Relaxed structures: Hf5MoCN5

In Hf5MoCN5 at 8 GPa, every Mo atom was replaced by V, Zr, Ta or W. Each began in the structure of Hf5MoCN5, and the atoms and the lattice relaxed at 8 GPa within its symmetry.

Hf5MoCN5 (P3m1), at 8 GPa, relaxed in PBE:
{"group": "P3m1", "cell": {"a": 3.191, "c": 15.396}, "sites": [["C", "1a", 0, 0, 0.5786], ["Hf", "1a", 0, 0, 0.836], ["Hf", "1b", "1/3", "2/3", 0.0022], ["Hf", "1b", "1/3", "2/3", 0.4938], ["Hf", "1c", "2/3", "1/3", 0.1751], ["Hf", "1c", "2/3", "1/3", 0.6638], ["Mo", "1a", 0, 0, 0.3306], ["N", "1a", 0, 0, 0.0892], ["N", "1b", "1/3", "2/3", 0.2503], ["N", "1b", "1/3", "2/3", 0.7516], ["N", "1c", "2/3", "1/3", 0.4097], ["N", "1c", "2/3", "1/3", 0.9191]]}

Hf5VCN5 (P3m1), at 8 GPa, relaxed in PBE:
{"group": "P3m1", "cell": {"a": 3.169, "c": 15.307}, "sites": [["C", "1a", 0, 0, 0.5758], ["Hf", "1a", 0, 0, 0.8357], ["Hf", "1b", "1/3", "2/3", 0.0044], ["Hf", "1b", "1/3", "2/3", 0.4892], ["Hf", "1c", "2/3", "1/3", 0.1786], ["Hf", "1c", "2/3", "1/3", 0.6614], ["N", "1a", 0, 0, 0.0918], ["N", "1b", "1/3", "2/3", 0.2579], ["N", "1b", "1/3", "2/3", 0.7504], ["N", "1c", "2/3", "1/3", 0.4045], ["N", "1c", "2/3", "1/3", 0.92], ["V", "1a", 0, 0, 0.3304]]}

Hf5ZrCN5 (P3m1), at 8 GPa, relaxed in PBE:
{"group": "P3m1", "cell": {"a": 3.205, "c": 15.673}, "sites": [["C", "1a", 0, 0, 0.5842], ["Hf", "1a", 0, 0, 0.8359], ["Hf", "1b", "1/3", "2/3", 0.501], ["Hf", "1b", "1/3", "2/3", 0.9995], ["Hf", "1c", "2/3", "1/3", 0.1662], ["Hf", "1c", "2/3", "1/3", 0.6666], ["N", "1a", 0, 0, 0.0827], ["N", "1b", "1/3", "2/3", 0.2459], ["N", "1b", "1/3", "2/3", 0.7536], ["N", "1c", "2/3", "1/3", 0.4162], ["N", "1c", "2/3", "1/3", 0.9173], ["Zr", "1a", 0, 0, 0.3309]]}

Hf5TaCN5 (P3m1), at 8 GPa, relaxed in PBE:
{"group": "P3m1", "cell": {"a": 3.189, "c": 15.53}, "sites": [["C", "1a", 0, 0, 0.5807], ["Hf", "1a", 0, 0, 0.8356], ["Hf", "1b", "1/3", "2/3", 0.0013], ["Hf", "1b", "1/3", "2/3", 0.4975], ["Hf", "1c", "2/3", "1/3", 0.1707], ["Hf", "1c", "2/3", "1/3", 0.6646], ["N", "1a", 0, 0, 0.0865], ["N", "1b", "1/3", "2/3", 0.2521], ["N", "1b", "1/3", "2/3", 0.7525], ["N", "1c", "2/3", "1/3", 0.4098], ["N", "1c", "2/3", "1/3", 0.9183], ["Ta", "1a", 0, 0, 0.3303]]}

Hf5WCN5 (P3m1), at 8 GPa, relaxed in PBE:
{"group": "P3m1", "cell": {"a": 3.188, "c": 15.414}, "sites": [["C", "1a", 0, 0, 0.5786], ["Hf", "1a", 0, 0, 0.8359], ["Hf", "1b", "1/3", "2/3", 0.0025], ["Hf", "1b", "1/3", "2/3", 0.4952], ["Hf", "1c", "2/3", "1/3", 0.1735], ["Hf", "1c", "2/3", "1/3", 0.6638], ["N", "1a", 0, 0, 0.0894], ["N", "1b", "1/3", "2/3", 0.2525], ["N", "1b", "1/3", "2/3", 0.752], ["N", "1c", "2/3", "1/3", 0.4079], ["N", "1c", "2/3", "1/3", 0.9188], ["W", "1a", 0, 0, 0.3299]]}
